Relaxed structures: Ca4PtAu

Films of Ca4PtAu with (101) faces were cut to different thicknesses. Each has the bulk's composition, and bare surfaces. Indices refer to the conventional cell of the ordered crystal (P4/mmm). On the cubic axes of the simpler crystal in which Pt and Au aren't told apart, (101) is of the type {111}. The in-plane lattice was held at the bulk's, and all atoms relaxed.

Ca4PtAu (P4/mmm), relaxed in PBEsol (our DFT code):
{"group": "P4/mmm", "cell": {"a": 4.941, "c": 7.027}, "sites": [["Au", "1d", 0.5, 0.5, 0.5], ["Ca", "4i", 0, 0.5, 0.242], ["Pt", "1a", 0, 0, 0]]}

Ca4PtAu (P4/mmm), relaxed in r2SCAN+D3(BJ) (our DFT code):
{"group": "P4/mmm", "cell": {"a": 4.949, "c": 7.037}, "sites": [["Au", "1d", 0.5, 0.5, 0.5], ["Ca", "4i", 0, 0.5, 0.2424], ["Pt", "1a", 0, 0, 0]]}

Ca4PtAu (P4/mmm), relaxed in vdW-DF-C09 (SIESTA):
{"group": "P4/mmm", "cell": {"a": 4.947, "c": 7.033}, "sites": [["Au", "1d", 0.5, 0.5, 0.5], ["Ca", "4i", 0, 0.5, 0.2418], ["Pt", "1a", 0, 0, 0]]}

The (101) surface of Ca4PtAu (P4/mmm), 4.0 Å film, relaxed in r2SCAN (our DFT code):
6
Lattice="8.6684 0 0 0 4.9847 0 0 0 15.0858" pbc="T T F"
Ca 4.558 2.492 6.342
Ca 8.503 0 6.531
Pt 5.796 0 7.543
Au 1.462 2.492 7.543
Ca 3.089 0 8.555
Ca 7.034 2.492 8.744

The (101) surface of Ca4PtAu (P4/mmm), 4.0 Å film, relaxed in PBEsol (our DFT code):
6
Lattice="8.5907 0 0 0 4.9413 0 0 0 15.0858" pbc="T T F"
Ca 4.498 2.471 6.37
Ca 8.44 0 6.533
Pt 5.744 0 7.543
Au 1.449 2.471 7.543
Ca 3.048 0 8.553
Ca 6.99 2.471 8.716

The (101) surface of Ca4PtAu (P4/mmm), 4.0 Å film, relaxed in r2SCAN+D3(BJ) (our DFT code):
6
Lattice="8.6027 0 0 0 4.9488 0 0 0 15.0858" pbc="T T F"
Ca 4.514 2.474 6.337
Ca 8.444 0 6.51
Pt 5.752 0 7.543
Au 1.451 2.474 7.543
Ca 3.06 0 8.576
Ca 6.991 2.474 8.749

The (101) surface of Ca4PtAu (P4/mmm), 4.0 Å film, relaxed in vdW-DF-C09 (SIESTA):
6
Lattice="8.5987 0 0 0 4.9471 0 0 0 15.0858" pbc="T T F"
Ca 4.497 2.474 6.372
Ca 8.44 0 6.509
Pt 5.75 0 7.543
Au 1.45 2.474 7.543
Ca 3.059 0 8.577
Ca 7.002 2.474 8.714

The (101) surface of Ca4PtAu (P4/mmm), 8.1 Å film, relaxed in r2SCAN (our DFT code):
12
Lattice="8.6684 0 0 0 4.9847 0 0 0 19.128" pbc="T T F"
Ca 8.489 0 6.431
Ca 4.585 2.492 6.396
Au 1.455 2.492 7.478
Pt 5.825 0 7.637
Ca 2.991 0 8.499
Ca 7.192 2.492 8.635
Ca 1.528 2.492 10.493
Ca 5.729 0 10.629
Pt 2.895 0 11.491
Au 7.265 2.492 11.65
Ca 0.231 0 12.697
Ca 4.136 2.492 12.732

The (101) surface of Ca4PtAu (P4/mmm), 8.1 Å film, relaxed in PBEsol (our DFT code):
12
Lattice="8.5907 0 0 0 4.9413 0 0 0 19.128" pbc="T T F"
Ca 8.417 0 6.467
Ca 4.533 2.471 6.451
Au 1.44 2.471 7.489
Pt 5.772 0 7.654
Ca 2.957 0 8.516
Ca 7.133 2.471 8.642
Ca 1.509 2.471 10.486
Ca 5.685 0 10.612
Pt 2.87 0 11.474
Au 7.202 2.471 11.639
Ca 0.225 0 12.661
Ca 4.109 2.471 12.677

The (101) surface of Ca4PtAu (P4/mmm), 8.1 Å film, relaxed in r2SCAN+D3(BJ) (our DFT code):
12
Lattice="8.6027 0 0 0 4.9488 0 0 0 19.128" pbc="T T F"
Ca 8.434 0 6.413
Ca 4.538 2.474 6.385
Au 1.447 2.474 7.481
Pt 5.78 0 7.633
Ca 2.965 0 8.506
Ca 7.139 2.474 8.631
Ca 1.515 2.474 10.497
Ca 5.689 0 10.622
Pt 2.874 0 11.495
Au 7.207 2.474 11.647
Ca 0.22 0 12.715
Ca 4.116 2.474 12.742

The (101) surface of Ca4PtAu (P4/mmm), 8.1 Å film, relaxed in vdW-DF-C09 (SIESTA):
12
Lattice="8.5987 0 0 0 4.9471 0 0 0 19.128" pbc="T T F"
Ca 8.397 0 6.461
Ca 4.541 2.474 6.464
Au 1.44 2.474 7.446
Pt 5.774 0 7.66
Ca 2.955 0 8.525
Ca 7.142 2.474 8.657
Ca 1.508 2.474 10.471
Ca 5.695 0 10.603
Pt 2.876 0 11.468
Au 7.21 2.474 11.682
Ca 0.253 0 12.667
Ca 4.109 2.474 12.664

The (101) surface of Ca4PtAu (P4/mmm), 12.1 Å film, relaxed in r2SCAN (our DFT code):
18
Lattice="8.6684 0 0 0 4.9847 0 0 0 23.1701" pbc="T T F"
Ca 8.498 0 6.371
Ca 4.55 2.492 6.372
Au 1.456 2.492 7.484
Pt 5.81 0 7.588
Ca 2.965 0 8.475
Ca 7.212 2.492 8.552
Ca 5.722 0 10.55
Ca 1.561 2.492 10.536
Pt 2.924 0 11.585
Au 7.258 2.492 11.585
Ca 0.126 0 12.62
Ca 4.287 2.492 12.635
Ca 7.305 2.492 14.618
Ca 2.883 0 14.695
Pt 0.038 0 15.582
Au 4.392 2.492 15.686
Ca 6.018 0 16.799
Ca 1.298 2.492 16.798

The (101) surface of Ca4PtAu (P4/mmm), 12.1 Å film, relaxed in PBEsol (our DFT code):
18
Lattice="8.5907 0 0 0 4.9413 0 0 0 23.1701" pbc="T T F"
Ca 8.426 0 6.432
Ca 4.497 2.471 6.442
Au 1.441 2.471 7.516
Pt 5.756 0 7.626
Ca 2.932 0 8.513
Ca 7.149 2.471 8.578
Ca 1.543 2.471 10.55
Ca 5.674 0 10.557
Pt 2.898 0 11.585
Au 7.193 2.471 11.585
Ca 0.121 0 12.614
Ca 4.253 2.471 12.621
Ca 7.238 2.471 14.592
Ca 2.863 0 14.657
Pt 0.04 0 15.544
Au 4.354 2.471 15.654
Ca 5.96 0 16.738
Ca 1.299 2.471 16.728

The (101) surface of Ca4PtAu (P4/mmm), 12.1 Å film, relaxed in r2SCAN+D3(BJ) (our DFT code):
18
Lattice="8.6027 0 0 0 4.9488 0 0 0 23.1701" pbc="T T F"
Ca 8.443 0 6.371
Ca 4.506 2.474 6.375
Au 1.448 2.474 7.496
Pt 5.766 0 7.598
Ca 2.943 0 8.494
Ca 7.158 2.474 8.562
Ca 1.545 2.474 10.541
Ca 5.684 0 10.554
Pt 2.902 0 11.585
Au 7.203 2.474 11.585
Ca 0.12 0 12.617
Ca 4.259 2.474 12.629
Ca 7.248 2.474 14.608
Ca 2.861 0 14.676
Pt 0.037 0 15.572
Au 4.356 2.474 15.674
Ca 5.963 0 16.799
Ca 1.298 2.474 16.796

The (101) surface of Ca4PtAu (P4/mmm), 12.1 Å film, relaxed in vdW-DF-C09 (SIESTA):
18
Lattice="8.5987 0 0 0 4.9471 0 0 0 23.1701" pbc="T T F"
Ca 8.41 0 6.417
Ca 4.501 2.474 6.449
Au 1.442 2.474 7.468
Pt 5.754 0 7.624
Ca 2.924 0 8.517
Ca 7.16 2.474 8.583
Ca 1.549 2.474 10.542
Ca 5.672 0 10.553
Pt 2.9 0 11.585
Au 7.2 2.474 11.585
Ca 0.129 0 12.617
Ca 4.252 2.474 12.628
Ca 7.239 2.474 14.587
Ca 2.877 0 14.653
Pt 0.047 0 15.546
Au 4.359 2.474 15.702
Ca 1.3 2.474 16.721
Ca 5.99 0 16.753

The (101) surface of Ca4PtAu (P4/mmm), 16.2 Å film, relaxed in r2SCAN (our DFT code):
24
Lattice="8.6684 0 0 0 4.9847 0 0 0 27.2122" pbc="T T F"
Ca 8.499 0 6.366
Ca 4.539 2.492 6.368
Au 1.451 2.492 7.476
Pt 5.806 0 7.572
Ca 2.958 0 8.463
Ca 7.207 2.492 8.54
Ca 5.731 0 10.511
Ca 1.542 2.492 10.518
Pt 2.912 0 11.556
Au 7.261 2.492 11.59
Ca 0.101 0 12.594
Ca 4.308 2.492 12.559
Ca 2.875 0 14.618
Ca 7.336 2.492 14.653
Au 4.383 2.492 15.622
Pt 0.064 0 15.656
Ca 5.913 0 16.701
Ca 1.433 2.492 16.695
Ca 0.018 0 18.749
Ca 4.437 2.492 18.672
Pt 5.838 0 19.64
Au 1.525 2.492 19.736
Ca 3.145 0 20.846
Ca 7.105 2.492 20.844

The (101) surface of Ca4PtAu (P4/mmm), 16.2 Å film, relaxed in PBEsol (our DFT code):
24
Lattice="8.5907 0 0 0 4.9413 0 0 0 27.2122" pbc="T T F"
Ca 8.427 0 6.444
Ca 4.49 2.471 6.454
Au 1.438 2.471 7.526
Pt 5.753 0 7.628
Ca 2.927 0 8.518
Ca 7.145 2.471 8.584
Ca 5.683 0 10.538
Ca 1.525 2.471 10.549
Pt 2.885 0 11.576
Au 7.195 2.471 11.61
Ca 0.097 0 12.609
Ca 4.27 2.471 12.564
Ca 2.852 0 14.603
Ca 7.27 2.471 14.648
Pt 0.064 0 15.636
Au 4.344 2.471 15.602
Ca 5.857 0 16.674
Ca 1.424 2.471 16.663
Ca 4.395 2.471 18.628
Ca 0.022 0 18.695
Pt 5.787 0 19.585
Au 1.511 2.471 19.687
Ca 3.113 0 20.768
Ca 7.05 2.471 20.758

The (101) surface of Ca4PtAu (P4/mmm), 16.2 Å film, relaxed in r2SCAN+D3(BJ) (our DFT code):
24
Lattice="8.6027 0 0 0 4.9488 0 0 0 27.2122" pbc="T T F"
Ca 8.444 0 6.378
Ca 4.497 2.474 6.383
Au 1.443 2.474 7.501
Pt 5.762 0 7.596
Ca 2.936 0 8.495
Ca 7.153 2.474 8.564
Ca 5.693 0 10.532
Ca 1.527 2.474 10.537
Pt 2.89 0 11.569
Au 7.206 2.474 11.602
Ca 0.097 0 12.604
Ca 4.278 2.474 12.567
Ca 2.856 0 14.609
Ca 7.278 2.474 14.646
Pt 0.063 0 15.643
Au 4.35 2.474 15.611
Ca 5.863 0 16.68
Ca 1.426 2.474 16.675
Ca 4.402 2.474 18.649
Ca 0.017 0 18.717
Pt 5.794 0 19.616
Au 1.51 2.474 19.711
Ca 3.112 0 20.834
Ca 7.059 2.474 20.83

The (101) surface of Ca4PtAu (P4/mmm), 16.2 Å film, relaxed in vdW-DF-C09 (SIESTA):
24
Lattice="8.5987 0 0 0 4.9471 0 0 0 27.2122" pbc="T T F"
Ca 8.415 0 6.422
Ca 4.494 2.474 6.453
Au 1.44 2.474 7.473
Pt 5.753 0 7.618
Ca 2.92 0 8.515
Ca 7.158 2.474 8.581
Ca 5.683 0 10.523
Ca 1.532 2.474 10.538
Pt 2.885 0 11.569
Au 7.203 2.474 11.604
Ca 0.099 0 12.605
Ca 4.273 2.474 12.561
Ca 2.852 0 14.607
Ca 7.277 2.474 14.651
Pt 0.067 0 15.643
Au 4.347 2.474 15.608
Ca 5.867 0 16.689
Ca 1.42 2.474 16.674
Ca 4.393 2.474 18.632
Ca 0.032 0 18.698
Pt 5.797 0 19.594
Au 1.512 2.474 19.739
Ca 3.135 0 20.79
Ca 7.057 2.474 20.759
